Computed properties of In3Ga2BSb6 (P3m1)

This crystal was derived from In3Ga2BAs6 (P3m1; itself made from GaAs by substitution) by replacing As by Sb.

Method
Structure relaxed by r2SCAN in the program VASP. Relaxed separately: PBEsol (VASP), the machine-learned potential PET-OMAD-S and SG4 (VASP).

Computing times, on virtual CPUs of a shared Intel Xeon server
Method | k-points | One run
r2SCAN (VASP) | 7×7×1 | not given
r2SCAN (GPAW) | 7×7×1 | 9.3 min on 8 CPUs
PBEsol (VASP) | 7×7×1 | not given
SG4 (VASP) | 7×7×1 | not given
LAK (VASP) | 7×7×1 | not given
r2SCAN0 (VASP) | 4×4×1 | not given
HSE06 (VASP) | 4×4×1 | not given
PET-OMAD-S | n/a | under 1 s on 1 CPU
One run is the wall time to compute the 12-atom cell from scratch, at fixed geometry with those k-points, plus any analysis of its bands, orbitals and charges, which differs between methods.

SG4 is a GGA for solids, built on the semiclassical atom's expansion to fourth order. A review of the runs doubts the band gap from r2SCAN0 (VASP), as the run may have ended in a false, metastable or unconverged electronic or spin state. A review of the runs doubts the band gap from r2SCAN0 (VASP), as the k-mesh, or the interpolation on it, may be too coarse.

Properties
Property | Method and value
Formation energy (eV/atom) | r2SCAN gives 0.004, PBEsol gives 0.128, PET-OMAD-S gives 0.116, SG4 gives 0.178
Volume per atom (Å³) | r2SCAN gives 30.28, PBEsol gives 29.79, PET-OMAD-S gives 29.60, SG4 gives 29.60
Bulk modulus (GPa) | PET-OMAD-S gives 48

It has no band gap in r2SCAN.

Stability
At 0 K, PET-OMAD-S finds no imaginary vibration in a supercell of 48 atoms.

Structure
The crystal is trigonal (P3m1). Its primitive cell in extended XYZ format, in Å:
12
Lattice="4.3951 0 0 -2.1975 3.8062 0 0 0 21.7203" pbc="T T T"
B 2.198 1.269 18.088
Ga 2.198 1.269 7.112
Ga 0 2.537 3.598
Sb 0 0 18.752
Sb 2.198 1.269 15.808
Sb 0 2.537 11.906
Sb 0 0 7.982
Sb 2.198 1.269 4.459
Sb 0 2.537 0.955
In 0 0 21.576
In 0 2.537 14.711
In 0 0 10.806

In has 4 Sb at 2.76 to 2.82 Å; Ga has 4 Sb at 2.64 to 2.68 Å; B has 4 Sb at 2.28 to 2.62 Å.